Crystal record: EuTiO2S (P4/mmm)

The starting structure is that of EuTiO3 (Pm-3m), with 1/3 of the O replaced by S in one ordered arrangement.

PBEsol: plane-wave DFT (VASP), gave the structure
MACE-MPA-0: machine-learned potential, relaxed for itself

Computing times, on virtual CPUs of a shared server
Method | k-points | One run
PBEsol (VASP) | 10×10×8 | 4.2 min on 4 CPUs
MACE-MPA-0 | n/a | under 1 s on 1 CPU
One run is the wall time to compute the 5-atom cell from scratch, at fixed geometry with those k-points, plus any analysis of its bands, orbitals and charges, which differs between methods.

A machine-learned potential finds that this structure, once disturbed, distorts and gains at least 156 meV per atom. The formation energy's elemental references include the S8 molecule. PBEsol: Without U the 4f levels lie too near the Fermi level. The spins were started parallel, and another order may lie lower.

Tetragonal, P4/mmm (No. 123), with a = 3.913 Å, c = 4.784 Å
O 2e (0, 1/2, 1/2)
S 1c (1/2, 1/2, 0)
Ti 1d (1/2, 1/2, 1/2)
Eu 1a (0, 0, 0)

Property | PBEsol | MACE-MPA-0
Formation energy (eV/atom) | −2.599 | n/a
Spin moment per atom (μB) | 1.37 | n/a
Volume per atom (Å³) | 14.65 | 15.15
Bulk modulus (GPa) | n/a | 136

It has no band gap in PBEsol, and the states at the Fermi level are mainly Eu f.

At 0 K, MACE-MPA-0 finds it unstable, with imaginary vibration at the zone centre (down to 193i cm⁻¹).